Ba3Sr2V5O14 (P1)

The starting structure is that of Ba5V5O14 (P-3m1), with the Ba on one of its sites replaced by Sr.

VASP relaxed the atoms and the lattice in PBE+U, with PBE PAW potentials (O, V_pv, Sr_sv, Ba_sv_GW), a 520 eV cutoff, Gaussian smearing of 0.05 eV, U = 3.25 eV on V d and 5×5×2 k-points along the computed cell's own vectors. r2SCAN was run once at that geometry, with no U, from the same starting spins. The spins are collinear and spin–orbit coupling is left out, so no moment has an orbital part. An atom's moment is the part within a sphere round it, so the atoms' moments needn't add up to the cell's. In a test, such moments on V to Ni lay typically 0.2 to 0.4 μB from measured ordered moments. In a test, a search of spin orders like the one below ended with antiparallel spins for three in four known antiferromagnets, and with parallel ones for seven in eight ferromagnets.

Computing times, on virtual CPUs of a shared Intel Xeon server
Method | k-points | Work | Runs | Total CPU time
PBE+U (VASP) | 5×5×2 | 1 cell of 24 atoms, relaxed | 25 | 31 h
r2SCAN (VASP) | 5×5×2 | 1 cell of 24 atoms, fixed geometry | 1 | 2.4 h
A total includes any relaxation, mostly from another method's geometry, and further runs for band edges, spin states, other properties or references, whose cells and meshes can differ.

The PBE+U formation energy is against the pure elements, each relaxed by the same method but with no U on V. It includes the fitted corrections of Wang et al. (2021) that the Materials Project uses: −0.687 eV for each O and −1.700 eV for each V. In a test on known compounds, such values lay typically 0.05 eV per atom from measured enthalpies, and over 0.18 in one case of ten. It doesn't show whether the crystal is stable against other compounds.

The crystal is triclinic, P1 (No. 1), with a = 5.800 Å, b = 5.808 Å, c = 11.954 Å, α = 90.5°, β = 90.2°, γ = 119.8°. These and the sites are of the conventional cell, and the computed one has 24 atoms.

Element | Site | Position | Spin moment in PBE+U (μB) | Spin moment in r2SCAN (μB)
O | 1a | 0.6921, 0.8652, 0.1095 | −0.01 | 0.00
O | 1a | 0.1713, 0.3112, 0.1019 | −0.01 | −0.01
O | 1a | 0.1364, 0.8325, 0.1072 | −0.01 | −0.01
O | 1a | 0.8496, 0.1631, 0.8925 | −0.02 | −0.01
O | 1a | 0.8344, 0.6903, 0.8932 | −0.02 | −0.02
O | 1a | 0.3162, 0.1447, 0.8917 | −0.01 | 0.01
O | 1a | 0.6662, 0.8431, 0.6777 | −0.02 | −0.02
O | 1a | 0.1872, 0.3501, 0.6871 | −0.02 | −0.02
O | 1a | 0.1623, 0.8243, 0.6793 | −0.02 | −0.02
O | 1a | 0.8685, 0.2058, 0.3129 | −0.01 | −0.02
O | 1a | 0.6385, 0.2842, 0.5240 | −0.03 | −0.02
O | 1a | 0.3121, 0.6321, 0.4840 | −0.01 | 0.00
O | 1a | 0.8025, 0.6718, 0.3223 | −0.02 | −0.02
O | 1a | 0.3348, 0.1370, 0.3123 | 0.00 | −0.02
V | 1a | 0.0025, 0.0054, 0.9969 | 1.54 | 1.44
V | 1a | 0.3356, 0.6686, 0.6267 | 0.20 | 0.35
V | 1a | 0.6694, 0.3418, 0.3792 | 1.01 | 0.92
V | 1a | 0.9991, 0.0042, 0.2168 | 1.86 | 1.83
V | 1a | 0.0024, 0.0012, 0.7863 | 2.10 | 2.03
Sr | 1a | 0.3354, 0.6733, 0.2576 | 0.00 | 0.00
Sr | 1a | 0.6646, 0.3312, 0.7441 | 0.00 | 0.00
Ba | 1a | 0.3320, 2/3, 0.9313 | 0.00 | 0.00
Ba | 1a | 0.6685, 0.3369, 0.0777 | 0.00 | 0.00
Ba | 1a | 0.0218, 0.0350, 0.4949 | 0.00 | 0.00

Property | Method and value
Net spin moment of the 24-atom cell | PBE+U gives 7.00 μB, r2SCAN gives 7.00 μB
Formation energy | PBE+U gives −2.878 eV/atom
Volume | PBE+U gives 14.57 Å³ per atom

In PBE+U the state given has parallel spins, and a gap at the computed k-points. Its spins started with sizes of 3 μB on V. The crystal was first relaxed from a start with parallel spins, and two other patterns of signs were then tried at that geometry. The first state was taken further. The nearest other had antiparallel spins that don't cancel, with a net moment of 5.00 μB for this cell, and lay 35 meV per atom of V above it. An order that wasn't tried may lie lower. While the symmetry was kept, the lowest of these states had partly filled d levels and no gap. So it was relaxed again with no symmetry, which lets the d orbitals fill otherwise. That lowered it by 26 meV per atom, and gave the structure and values here. The orders weren't compared again. Any distortions of under 0.02 Å were then averaged out. The crystal started in the space group P-3m1 and ended in P1. That change may belong to this one state at 0 K, and need not be seen in a sample.